Computed properties of RuSbS (P21)

This crystal was derived from RuAsSe (P21) by replacing Se by S, then replacing As by Sb.

We optimised the atoms and lattice with plane-wave HSE06 in VASP, keeping the symmetry. We then ran G0W0@PBE (VASP) on the result. For comparison we relaxed it with r2SCAN (VASP).

Computing times, on virtual CPUs of a shared Intel Xeon server
Method | k-points | One run
HSE06 (VASP) | 3×3×3 | 16 min on 16 CPUs
r2SCAN (VASP) | 5×5×5 | 3.8 min on 2 CPUs
mBJ (VASP) | 5×5×5 | 17 min on 2 CPUs
LC-ωPBE (VASP) | 3×3×3 | 14 min on 16 CPUs
G0W0@PBE (VASP) | 2×2×2 | 20 min on 8 CPUs
evGW@r2SCAN (VASP) | 2×2×2 | 29 min on 16 CPUs
One run is the wall time to compute the 12-atom cell from scratch, at fixed geometry with those k-points, plus any analysis of its bands, orbitals and charges, which differs between methods. Semilocal runs correct the energies, forces and stresses of HSE06 (VASP) for a coarse k-mesh, and a single run's time leaves them out.

The G0W0@PBE gap is rough, as its basis and k-mesh aren't fully converged. Spin-orbit coupling is left out of the properties listed below, though the crystal holds Sb. The formation energy's elemental references include the S8 molecule. The HSE06 k-mesh is coarse, which can put its gap about 0.05 eV off.

data_RuSbS
_symmetry_space_group_name_H-M 'P21'
_symmetry_Int_Tables_number 4
_cell_length_a 6.158
_cell_length_b 6.15
_cell_length_c 6.242
_cell_angle_alpha 90
_cell_angle_beta 113.23
_cell_angle_gamma 90
loop_
_atom_site_label
_atom_site_fract_x
_atom_site_fract_y
_atom_site_fract_z
Sb1 0.1604 0.6362 0.0702
Sb2 0.3484 0.1325 0.3799
S1 0.1559 0.8724 0.5686
S2 0.3492 0.3814 0.8739
Ru1 0.2078 0.505 0.4727
Ru2 0.2403 0.0034 0.9409

At 0 K, the machine-learned potential PET-OMAD-S finds no imaginary vibration at the zone centre.

Method | Band gap (eV) | Formation energy (eV/atom) | Volume per atom (Å³) | Harmonic-mean hole mass (m_e)
HSE06 | 1.69 | −0.600 | 18.10 | n/a
G0W0@PBE | 1.35 | n/a | n/a | n/a
r2SCAN | 1.03 | −0.505 | 18.55 | 0.67

evGW@r2SCAN tends to overestimate gaps. The self-consistent evGW@r2SCAN in the program VASP gives a band gap of 1.51 eV. LC-ωPBE typically makes a semiconductor's gap 4.5 eV too wide. The hybrid LC-ωPBE in the program VASP disagrees on the band gap, giving 6.14 eV.